Relaxed structures: La2RhIn8

Shear strain was applied to La2RhIn8 between [001] and [110]. The strain is the decrease of the right angle between them, in hundredths of a radian. Only the atoms relaxed in the strained cells.

La2RhIn8 (P4/mmm), +0.75% shear strain between [001] and [110], relaxed in r2SCAN (VASP):
{"group": "C2/m", "cell": {"a": 6.683, "b": 6.683, "c": 12.444, "beta": 90.43}, "sites": [["In", "4e", 0.25, 0.25, 0], ["In", "4i", 0.0004, 0.5, 0.8061], ["In", "8j", 0.2499, 0.2504, 0.6176], ["La", "4i", 0.0005, 0, 0.8057], ["Rh", "2c", 0, 0, 0.5]]}

La2RhIn8 (P4/mmm), +0.75% shear strain between [001] and [110], relaxed in PBEsol (VASP):
{"group": "C2/m", "cell": {"a": 6.609, "b": 6.609, "c": 12.291, "beta": 90.43}, "sites": [["In", "4e", 0.25, 0.25, 0], ["In", "4i", 0.0003, 0.5, 0.8072], ["In", "8j", 0.2499, 0.2503, 0.6189], ["La", "4i", 0.0004, 0, 0.806], ["Rh", "2c", 0, 0, 0.5]]}

La2RhIn8 (P4/mmm), +1.5% shear strain between [001] and [110], relaxed in r2SCAN (VASP):
{"group": "C2/m", "cell": {"a": 6.683, "b": 6.683, "c": 12.445, "beta": 90.86}, "sites": [["In", "4e", 0.25, 0.25, 0], ["In", "4i", 0.0007, 0.5, 0.8061], ["In", "8j", 0.2497, 0.2508, 0.6176], ["La", "4i", 0.0008, 0, 0.8057], ["Rh", "2c", 0, 0, 0.5]]}

La2RhIn8 (P4/mmm), +1.5% shear strain between [001] and [110], relaxed in PBEsol (VASP):
{"group": "C2/m", "cell": {"a": 6.609, "b": 6.609, "c": 12.292, "beta": 90.86}, "sites": [["In", "4e", 0.25, 0.25, 0], ["In", "4i", 0.0006, 0.5, 0.8073], ["In", "8j", 0.2497, 0.2508, 0.6189], ["La", "4i", 0.0008, 0, 0.8059], ["Rh", "2c", 0, 0, 0.5]]}

La2RhIn8 (P4/mmm), +2.25% shear strain between [001] and [110], relaxed in r2SCAN (VASP):
{"group": "C2/m", "cell": {"a": 6.683, "b": 6.683, "c": 12.445, "beta": 91.29}, "sites": [["In", "4e", 0.25, 0.25, 0], ["In", "4i", 0.0012, 0.5, 0.8062], ["In", "8j", 0.2497, 0.2511, 0.6176], ["La", "4i", 0.0014, 0, 0.8057], ["Rh", "2c", 0, 0, 0.5]]}

La2RhIn8 (P4/mmm), +2.25% shear strain between [001] and [110], relaxed in PBEsol (VASP):
{"group": "C2/m", "cell": {"a": 6.609, "b": 6.609, "c": 12.292, "beta": 91.29}, "sites": [["In", "4e", 0.25, 0.25, 0], ["In", "4i", 0.0009, 0.5, 0.8073], ["In", "8j", 0.2495, 0.2512, 0.6189], ["La", "4i", 0.0012, 0, 0.8059], ["Rh", "2c", 0, 0, 0.5]]}
